Crystal record: HfGeO4 (I41/amd)

HfGeO4 was derived from HfSiO4 (I41/amd) by replacing Si by Ge.

We optimised the atoms and lattice with plane-wave PBEsol in VASP, keeping the symmetry. We then ran the hybrid HSE06@PBE (GPAW) on the result. For comparison we relaxed it with the machine-learned potential MACE-MPA-0 and MS2 (VASP).

Computing times, on virtual CPUs of a shared Intel Xeon server
Method | k-points | One run
PBEsol (VASP) | 6×6×6 | not given
MS2 (VASP) | 6×6×6 | not given
HSE06@PBE (GPAW) | 3×3×3 | 94 s on 4 CPUs
MACE-MPA-0 | n/a | under 1 s on 1 CPU
One run is the wall time to compute the 12-atom cell from scratch, at fixed geometry with those k-points, plus any analysis of its bands, orbitals and charges, which differs between methods.

Property | PBEsol | HSE06@PBE | MACE-MPA-0 | MS2
Band gap (eV) | 4.19 | 6.18 | n/a | 4.74
Formation energy (eV/atom) | −2.719 | n/a | −2.761 | −2.799
Volume per atom (Å³) | 11.50 | n/a | 11.86 | 11.45
Mean static permittivity | 13.8 | n/a | n/a | n/a
Bulk modulus (GPa) | 217 | n/a | 199 | n/a
Harmonic-mean electron mass (m_e) | 0.447 | n/a | n/a | 0.441

In PBEsol the gap is nearly direct; the valence edge is mainly O p; the conduction edge is mainly O s, Ge s and O p.

A sample of this composition has been made, with a cell that fits I41/a (quoted by Shwetha et al., 2014).

At 0 K, PBEsol finds no imaginary vibration at the zone centre.

The crystal is tetragonal (I41/amd). Its primitive cell in POSCAR format:
HfGeO4
1.0
-3.3242 3.3242 3.121
3.3242 -3.3242 3.121
3.3242 3.3242 -3.121
O Ge Hf
8 2 2
Direct
0.1159 0.3035 0.8124
0.0535 0.741 0.6876
0.0535 0.3659 0.3124
0.491 0.3035 0.1876
0.6965 0.509 0.8124
0.6341 0.9465 0.6876
0.259 0.9465 0.3124
0.6965 0.8841 0.1876
0.25 0.75 0.5
0.5 0.5 0
0 0 0
0.75 0.25 0.5

Hf has 8 O at 2.10 to 2.27 Å; Ge has 4 O at 1.75 Å.